Relaxed structures: Pb2ZrSnO6

Hydrostatic pressure was applied to Pb2ZrSnO6. The atoms and the lattice relaxed at each pressure.

Pb2ZrSnO6 (Fm-3m), unstable to distortion according to a learned potential, relaxed in PBEsol (GPAW):
{"group": "Fm-3m", "cell": {"a": 8.195}, "sites": [["O", "24e", 0, 0, 0.2513], ["Pb", "8c", 0.25, 0.25, 0.25], ["Sn", "4b", 0, 0, 0.5], ["Zr", "4a", 0, 0, 0]]}

Pb2ZrSnO6 (Fm-3m), at 2.5 GPa, relaxed in PBEsol (GPAW):
{"group": "Fm-3m", "cell": {"a": 8.156}, "sites": [["O", "24e", 0, 0, 0.2514], ["Pb", "8c", 0.25, 0.25, 0.25], ["Sn", "4b", 0, 0, 0.5], ["Zr", "4a", 0, 0, 0]]}

Pb2ZrSnO6 (Fm-3m), at 5 GPa, relaxed in PBEsol (GPAW):
{"group": "Fm-3m", "cell": {"a": 8.12}, "sites": [["O", "24e", 0, 0, 0.2514], ["Pb", "8c", 0.25, 0.25, 0.25], ["Sn", "4b", 0, 0, 0.5], ["Zr", "4a", 0, 0, 0]]}

Pb2ZrSnO6 (Fm-3m), at 7.5 GPa, relaxed in PBEsol (GPAW):
{"group": "Fm-3m", "cell": {"a": 8.085}, "sites": [["O", "24e", 0, 0, 0.2514], ["Pb", "8c", 0.25, 0.25, 0.25], ["Sn", "4b", 0, 0, 0.5], ["Zr", "4a", 0, 0, 0]]}
